Relaxed structures: Zn2SeTe

The Se and Te atoms of Zn2SeTe were arranged in different patterns on the sites that they share. All patterns used one cell of 12 atoms with 6 of these sites, and the atoms and the lattice relaxed.

Zn2SeTe (Pm), Pm order with 56% unlike pairs, relaxed in PBEsol (GPAW):
{"group": "Pm", "cell": {"a": 7.147, "b": 4.141, "c": 10.105, "beta": 90.21}, "sites": [["Se", "1a", 0.6654, 0, 0.5821], ["Se", "1b", 0.5066, 0.5, 0.256], ["Se", "1b", 0.8261, 0.5, 0.9092], ["Te", "1a", 0.3401, 0, 0.9239], ["Te", "1a", 0.9952, 0, 0.2438], ["Te", "1b", 0.168, 0.5, 0.5846], ["Zn", "1a", 0.3493, 0, 0.1812], ["Zn", "1a", 0.677, 0, 0.8246], ["Zn", "1a", 0.9849, 0, 0.5004], ["Zn", "1b", 0.1543, 0.5, 0.8423], ["Zn", "1b", 0.5147, 0.5, 0.4995], ["Zn", "1b", 0.8182, 0.5, 0.1525]]}

Zn2SeTe (Pm), relaxed in PBEsol (GPAW):
{"group": "Pm", "cell": {"a": 4.138, "b": 4.142, "c": 5.826, "beta": 90.02}, "sites": [["Se", "1b", 0.013, 0.5, 0.7805], ["Te", "1a", 0.513, 0, 0.2805], ["Zn", "1a", 0.0131, 0, 0.5484], ["Zn", "1b", 0.5131, 0.5, 0.0126]]}

Zn2SeTe (Pm), Pm order with 44% unlike pairs, relaxed in PBEsol (GPAW):
{"group": "Pm", "cell": {"a": 7.158, "b": 4.14, "c": 10.113, "beta": 90.09}, "sites": [["Se", "1a", 0.6798, 0, 0.5895], ["Se", "1b", 0.1854, 0.5, 0.5974], ["Se", "1b", 0.515, 0.5, 0.2712], ["Te", "1a", 0.0165, 0, 0.2707], ["Te", "1a", 0.353, 0, 0.9326], ["Te", "1b", 0.8466, 0.5, 0.9263], ["Zn", "1a", 0.0166, 0, 0.5277], ["Zn", "1a", 0.363, 0, 0.1905], ["Zn", "1a", 0.6811, 0, 0.8295], ["Zn", "1b", 0.1847, 0.5, 0.8388], ["Zn", "1b", 0.5155, 0.5, 0.5152], ["Zn", "1b", 0.8346, 0.5, 0.1849]]}
